Ta2Mo2SeTe7 (Pm)

Ta2Mo2SeTe7 was modelled from W2Mo2SeTe7 (Pm; itself made from WTe2 by substitution) by replacing W by Ta.

Method
We optimised the atoms and lattice with plane-wave r2SCAN+rVV10 in our DFT code, keeping the symmetry. For comparison we relaxed it with rVV10 (our DFT code).

Computing times, on virtual CPUs of a shared Intel Xeon (Granite Rapids) server
Method | k-points | One run
r2SCAN+rVV10 (our DFT code) | 5×8×2 | 4.4 min on 2 CPUs
r2SCAN+rVV10 (VASP) | 5×8×2 | not given
rVV10 (our DFT code) | 5×8×2 | 2.5 min on 2 CPUs
r2SCAN+SOC (our DFT code) | 5×8×2 | 12 min on 4 CPUs
One run is the wall time to compute the 12-atom cell from scratch, at fixed geometry with those k-points, plus any analysis of its bands, orbitals and charges, which differs between methods.

The density of states is a broadened average over interpolated bands, and can be 20% or more from the value at the Fermi level itself.

Structure
The crystal is monoclinic, Pm (No. 6), with a = 6.401 Å, b = 3.513 Å, c = 13.733 Å, β = 94.0°. Its sites are Se 1a (0.668, 0, 0.1108); Mo 1b (0.950, 1/2, 0.5108), 1a (0.589, 0, 0.4961); Te 1b (0.789, 1/2, 0.8943), 1a (0.182, 0, 0.4014), 1b (0.671, 1/2, 0.3542), 1a (0.293, 0, 0.8670), 1a (0.869, 0, 0.6521), 1b (0.168, 1/2, 0.1645), 1b (0.358, 1/2, 0.6073); Ta 1a (0.028, 0, 0.0170), 1b (0.437, 1/2, 0.0152).

Properties
Formation energy (eV/atom): r2SCAN+rVV10 gives −0.395, rVV10 gives −0.262
Volume per atom (Å³): r2SCAN+rVV10 gives 25.67, rVV10 gives 26.51
Density of states within 0.4 eV of E_F (states/eV per atom): r2SCAN+rVV10 gives 0.42, rVV10 gives 0.49

It has no band gap in r2SCAN+rVV10, and the states at the Fermi level are mainly Ta d and Te p.